Relaxed structures: ZrTe2

In ZrTe2, one Zr atom in 9 was replaced by Cu, Re or Pt. All runs used one cell of 27 atoms, in which the atoms and the lattice relaxed.

Cu substituting for Zr in ZrTe2 (P-3m1), 1 in 9, relaxed in rVV10 (our DFT code):
27
Lattice="6.0619 -3.4713 6.6555 0.0164 -6.9432 -6.6701 6.0284 3.433 -6.6455" pbc="T T T"
Te 5.981 -5.769 -8.482
Te 9.993 -5.787 -8.455
Te 4.019 -2.317 -8.48
Te 7.985 -2.283 -8.467
Te 2.03 -5.844 -8.433
Te 6.051 1.25 -8.318
Zr 8 -6.931 -6.72
Zr 5.996 -3.461 -6.663
Zr 10.002 -3.49 -6.724
Zr 4.025 -6.971 -6.623
Zr 8.042 0.006 -6.595
Te 3.996 -4.628 -4.862
Te 8.019 -4.637 -4.891
Te 5.997 -1.166 -4.844
Te 6.046 -5.795 -1.835
Te 4.016 -2.319 -1.774
Te 8.041 -2.342 -1.818
Zr 8.038 -6.998 -0.035
Zr 6.052 -3.504 -0.013
Zr 10.053 -3.478 -0.002
Cu 0.479 -0.187 0.148
Te 6.018 -8.259 1.595
Te 10.158 -1.081 1.617
Te 4.07 -4.683 1.798
Te 8.042 -4.66 1.784
Te 6.087 -1.198 1.809
Te 2.189 -1.247 1.953

Re substituting for Zr in ZrTe2 (P-3m1), 1 in 9, spin-polarized, relaxed in rVV10 (our DFT code):
{"group": "R-3m", "cell": {"a": 11.869, "c": 20.348}, "sites": [["Re", "3a", 0, 0, 0], ["Te", "18h", 0.1059, 0.2119, 0.9115], ["Te", "18h", 0.1098, 0.5549, 0.9111], ["Te", "18h", 0.1102, 0.5551, 0.2434], ["Zr", "6c", 0, 0, 0.3331], ["Zr", "18f", 0, 0.3278, 0]]}

Pt substituting for Zr in ZrTe2 (P-3m1), 1 in 9, relaxed in rVV10 (our DFT code):
27
Lattice="5.9978 -3.4618 6.7492 -0.003 -6.929 -6.7493 5.9991 3.466 -6.7482" pbc="T T T"
Te 5.986 -5.759 -8.58
Te 9.954 -5.767 -8.6
Te 4.005 -2.303 -8.557
Te 7.986 -2.315 -8.591
Te 5.999 1.258 -8.448
Te 1.826 -5.865 -8.341
Pt 11.778 -6.904 -6.749
Zr 6 -3.468 -6.739
Zr 2.037 -3.39 -6.726
Zr 4.009 0.031 -6.723
Te 4.03 -4.616 -4.93
Te 8.02 -4.628 -4.946
Te 6.021 -1.156 -4.936
Te 6.018 -5.783 -1.808
Te 4.034 -2.324 -1.818
Te 8.022 -2.305 -1.801
Zr 4.022 -6.984 -0.022
Zr 2.043 -3.553 -0.017
Zr 5.996 -3.463 -0.007
Zr 4.094 0 -0.001
Zr 8.063 0 -0.002
Te 1.818 -1.06 1.58
Te 5.995 -8.161 1.733
Te 4.01 -4.629 1.813
Te 7.989 -4.614 1.848
Te 5.992 -1.172 1.829
Te 9.969 -1.151 1.837

Pt substituting for Zr in ZrTe2 (P-3m1), 1 in 9, relaxed in vdW-DF3-opt2 (Quantum ESPRESSO):
27
Lattice="5.8758 -3.3987 6.6698 -0.0009 -6.7812 -6.6607 5.875 3.3993 -6.6688" pbc="T T T"
Te 5.871 -5.636 -8.492
Te 9.728 -5.643 -8.538
Te 7.831 -2.267 -8.514
Te 3.933 -2.242 -8.469
Te 5.881 1.225 -8.384
Te 1.762 -5.757 -8.22
Zr 5.883 -3.391 -6.656
Zr 2.01 -3.299 -6.641
Zr 3.944 0.065 -6.635
Te 7.865 -4.527 -4.857
Te 5.906 -1.119 -4.85
Te 3.958 -4.509 -4.84
Te 5.907 -5.666 -1.808
Te 3.959 -2.276 -1.817
Te 7.866 -2.258 -1.801
Zr 3.945 -6.852 -0.024
Zr 2.011 -3.488 -0.018
Zr 5.883 -3.394 -0.001
Zr 4.02 -0.002 0.002
Zr 7.909 -0.002 0.001
Pt 11.466 0.001 0.002
Te 1.762 -1.028 1.56
Te 5.881 -8.007 1.729
Te 3.934 -4.544 1.811
Te 5.872 -1.149 1.834
Te 7.831 -4.518 1.856
Te 9.73 -1.141 1.879
